Relaxed structures: SnPbGe3Si3

Biaxial strain was applied to SnPbGe3Si3 in the (001) plane. Positive strain is tensile. Indices refer to the conventional cell of the ordered crystal (Pm). The atoms and the rest of the lattice relaxed, so that the only stress is the imposed one.

SnPbGe3Si3 (Pm), -2% biaxial strain in the (001) plane, relaxed in r2SCAN:
{"group": "Pm", "cell": {"a": 5.756, "b": 4.038, "c": 8.342, "beta": 90.24}, "sites": [["Ge", "1a", 0.7635, 0, 0.7276], ["Ge", "1b", 0.202, 0.5, 0.9938], ["Ge", "1b", 0.2598, 0.5, 0.5083], ["Pb", "1a", 0.4971, 0, 0.9871], ["Si", "1a", 0.4927, 0, 0.5131], ["Si", "1b", 0.0293, 0.5, 0.26], ["Si", "1b", 0.9944, 0.5, 0.7391], ["Sn", "1a", 0.7612, 0, 0.2709]]}

SnPbGe3Si3 (Pm), -2% biaxial strain in the (001) plane, relaxed in PBEsol:
{"group": "Pm", "cell": {"a": 5.752, "b": 4.023, "c": 8.351, "beta": 90.25}, "sites": [["Ge", "1a", 0.7639, 0, 0.7269], ["Ge", "1b", 0.1995, 0.5, 0.9942], ["Ge", "1b", 0.2592, 0.5, 0.5085], ["Pb", "1a", 0.4989, 0, 0.9867], ["Si", "1a", 0.4922, 0, 0.5132], ["Si", "1b", 0.0307, 0.5, 0.2605], ["Si", "1b", 0.9954, 0.5, 0.7387], ["Sn", "1a", 0.7602, 0, 0.2714]]}

SnPbGe3Si3 (Pm), -2% biaxial strain in the (001) plane, relaxed in HSE06:
{"group": "Pm", "cell": {"a": 5.743, "b": 4.04, "c": 8.325, "beta": 90.24}, "sites": [["Ge", "1a", 0.7631, 0, 0.7286], ["Ge", "1b", 0.2045, 0.5, 0.9941], ["Ge", "1b", 0.2597, 0.5, 0.5081], ["Pb", "1a", 0.4963, 0, 0.9873], ["Si", "1a", 0.4928, 0, 0.5126], ["Si", "1b", 0.0279, 0.5, 0.2599], ["Si", "1b", 0.9943, 0.5, 0.7394], ["Sn", "1a", 0.7613, 0, 0.2701]]}

SnPbGe3Si3 (Pm), -1% biaxial strain in the (001) plane, relaxed in r2SCAN:
{"group": "Pm", "cell": {"a": 5.814, "b": 4.08, "c": 8.287, "beta": 90.24}, "sites": [["Ge", "1a", 0.7642, 0, 0.7277], ["Ge", "1b", 0.204, 0.5, 0.9937], ["Ge", "1b", 0.2611, 0.5, 0.5084], ["Pb", "1a", 0.4947, 0, 0.9872], ["Si", "1a", 0.4922, 0, 0.513], ["Si", "1b", 0.0275, 0.5, 0.2604], ["Si", "1b", 0.9932, 0.5, 0.7388], ["Sn", "1a", 0.7631, 0, 0.2708]]}

SnPbGe3Si3 (Pm), -1% biaxial strain in the (001) plane, relaxed in PBEsol:
{"group": "Pm", "cell": {"a": 5.811, "b": 4.064, "c": 8.285, "beta": 90.26}, "sites": [["Ge", "1a", 0.7648, 0, 0.7269], ["Ge", "1b", 0.2021, 0.5, 0.9941], ["Ge", "1b", 0.2608, 0.5, 0.5087], ["Pb", "1a", 0.4964, 0, 0.9867], ["Si", "1a", 0.4915, 0, 0.513], ["Si", "1b", 0.0283, 0.5, 0.2609], ["Si", "1b", 0.9939, 0.5, 0.7384], ["Sn", "1a", 0.7622, 0, 0.2713]]}

SnPbGe3Si3 (Pm), -1% biaxial strain in the (001) plane, relaxed in HSE06:
{"group": "Pm", "cell": {"a": 5.802, "b": 4.082, "c": 8.278, "beta": 90.24}, "sites": [["Ge", "1a", 0.7638, 0, 0.7286], ["Ge", "1b", 0.2059, 0.5, 0.994], ["Ge", "1b", 0.2609, 0.5, 0.5081], ["Pb", "1a", 0.4942, 0, 0.9875], ["Si", "1a", 0.4924, 0, 0.5125], ["Si", "1b", 0.0264, 0.5, 0.2602], ["Si", "1b", 0.9933, 0.5, 0.739], ["Sn", "1a", 0.763, 0, 0.2701]]}

SnPbGe3Si3 (Pm), +1% biaxial strain in the (001) plane, relaxed in r2SCAN:
{"group": "Pm", "cell": {"a": 5.932, "b": 4.162, "c": 8.204, "beta": 90.24}, "sites": [["Ge", "1a", 0.7651, 0, 0.7278], ["Ge", "1b", 0.2065, 0.5, 0.9936], ["Ge", "1b", 0.263, 0.5, 0.5084], ["Pb", "1a", 0.4909, 0, 0.9876], ["Si", "1a", 0.4916, 0, 0.5126], ["Si", "1b", 0.0249, 0.5, 0.2609], ["Si", "1b", 0.9917, 0.5, 0.7382], ["Sn", "1a", 0.7662, 0, 0.2708]]}

SnPbGe3Si3 (Pm), +1% biaxial strain in the (001) plane, relaxed in PBEsol:
{"group": "Pm", "cell": {"a": 5.929, "b": 4.146, "c": 8.18, "beta": 90.26}, "sites": [["Ge", "1a", 0.7662, 0, 0.7268], ["Ge", "1b", 0.2055, 0.5, 0.9939], ["Ge", "1b", 0.2631, 0.5, 0.5088], ["Pb", "1a", 0.4919, 0, 0.9869], ["Si", "1a", 0.4905, 0, 0.5127], ["Si", "1b", 0.025, 0.5, 0.2617], ["Si", "1b", 0.9919, 0.5, 0.7378], ["Sn", "1a", 0.7658, 0, 0.2713]]}

SnPbGe3Si3 (Pm), +1% biaxial strain in the (001) plane, relaxed in HSE06:
{"group": "Pm", "cell": {"a": 5.919, "b": 4.164, "c": 8.203, "beta": 90.23}, "sites": [["Ge", "1a", 0.7646, 0, 0.7288], ["Ge", "1b", 0.208, 0.5, 0.9938], ["Ge", "1b", 0.2627, 0.5, 0.5081], ["Pb", "1a", 0.4907, 0, 0.9879], ["Si", "1a", 0.4919, 0, 0.5122], ["Si", "1b", 0.0241, 0.5, 0.2607], ["Si", "1b", 0.9919, 0.5, 0.7384], ["Sn", "1a", 0.766, 0, 0.2701]]}

SnPbGe3Si3 (Pm), +2% biaxial strain in the (001) plane, relaxed in r2SCAN:
{"group": "Pm", "cell": {"a": 5.991, "b": 4.203, "c": 8.169, "beta": 90.25}, "sites": [["Ge", "1a", 0.7655, 0, 0.7279], ["Ge", "1b", 0.2075, 0.5, 0.9936], ["Ge", "1b", 0.2637, 0.5, 0.5084], ["Pb", "1a", 0.4892, 0, 0.9878], ["Si", "1a", 0.4914, 0, 0.5125], ["Si", "1b", 0.0238, 0.5, 0.2612], ["Si", "1b", 0.9912, 0.5, 0.738], ["Sn", "1a", 0.7677, 0, 0.2707]]}

SnPbGe3Si3 (Pm), +2% biaxial strain in the (001) plane, relaxed in PBEsol:
{"group": "Pm", "cell": {"a": 5.987, "b": 4.187, "c": 8.139, "beta": 90.24}, "sites": [["Ge", "1a", 0.7668, 0, 0.7269], ["Ge", "1b", 0.2067, 0.5, 0.9937], ["Ge", "1b", 0.264, 0.5, 0.5088], ["Pb", "1a", 0.4899, 0, 0.9872], ["Si", "1a", 0.4901, 0, 0.5126], ["Si", "1b", 0.0238, 0.5, 0.262], ["Si", "1b", 0.9911, 0.5, 0.7375], ["Sn", "1a", 0.7675, 0, 0.2713]]}

SnPbGe3Si3 (Pm), +2% biaxial strain in the (001) plane, relaxed in HSE06:
{"group": "Pm", "cell": {"a": 5.978, "b": 4.205, "c": 8.169, "beta": 90.22}, "sites": [["Ge", "1a", 0.765, 0, 0.7289], ["Ge", "1b", 0.2091, 0.5, 0.9937], ["Ge", "1b", 0.2634, 0.5, 0.5081], ["Pb", "1a", 0.4889, 0, 0.9881], ["Si", "1a", 0.4918, 0, 0.512], ["Si", "1b", 0.023, 0.5, 0.261], ["Si", "1b", 0.9914, 0.5, 0.7382], ["Sn", "1a", 0.7674, 0, 0.27]]}

SnPbGe3Si3 (Pm), +2% biaxial strain in the (001) plane, other dimensions held, relaxed in r2SCAN:
{"group": "Pm", "cell": {"a": 5.991, "b": 4.203, "c": 8.241, "beta": 90.25}, "sites": [["Ge", "1a", 0.7649, 0, 0.728], ["Ge", "1b", 0.2071, 0.5, 0.9937], ["Ge", "1b", 0.2631, 0.5, 0.5082], ["Pb", "1a", 0.4901, 0, 0.9878], ["Si", "1a", 0.4921, 0, 0.5124], ["Si", "1b", 0.0241, 0.5, 0.2609], ["Si", "1b", 0.9916, 0.5, 0.7382], ["Sn", "1a", 0.7669, 0, 0.2707]]}

SnPbGe3Si3 (Pm), +2% biaxial strain in the (001) plane, other dimensions held, relaxed in PBEsol:
{"group": "Pm", "cell": {"a": 5.987, "b": 4.187, "c": 8.229, "beta": 90.28}, "sites": [["Ge", "1a", 0.7658, 0, 0.7272], ["Ge", "1b", 0.2062, 0.5, 0.9939], ["Ge", "1b", 0.2632, 0.5, 0.5085], ["Pb", "1a", 0.4912, 0, 0.9872], ["Si", "1a", 0.491, 0, 0.5125], ["Si", "1b", 0.0243, 0.5, 0.2615], ["Si", "1b", 0.9918, 0.5, 0.7378], ["Sn", "1a", 0.7664, 0, 0.2713]]}

SnPbGe3Si3 (Pm), +2% biaxial strain in the (001) plane, other dimensions held, relaxed in HSE06:
{"group": "Pm", "cell": {"a": 5.978, "b": 4.205, "c": 8.239, "beta": 90.24}, "sites": [["Ge", "1a", 0.7643, 0, 0.729], ["Ge", "1b", 0.2087, 0.5, 0.9939], ["Ge", "1b", 0.2629, 0.5, 0.5079], ["Pb", "1a", 0.4899, 0, 0.9881], ["Si", "1a", 0.4924, 0, 0.512], ["Si", "1b", 0.0233, 0.5, 0.2607], ["Si", "1b", 0.9918, 0.5, 0.7385], ["Sn", "1a", 0.7666, 0, 0.2699]]}
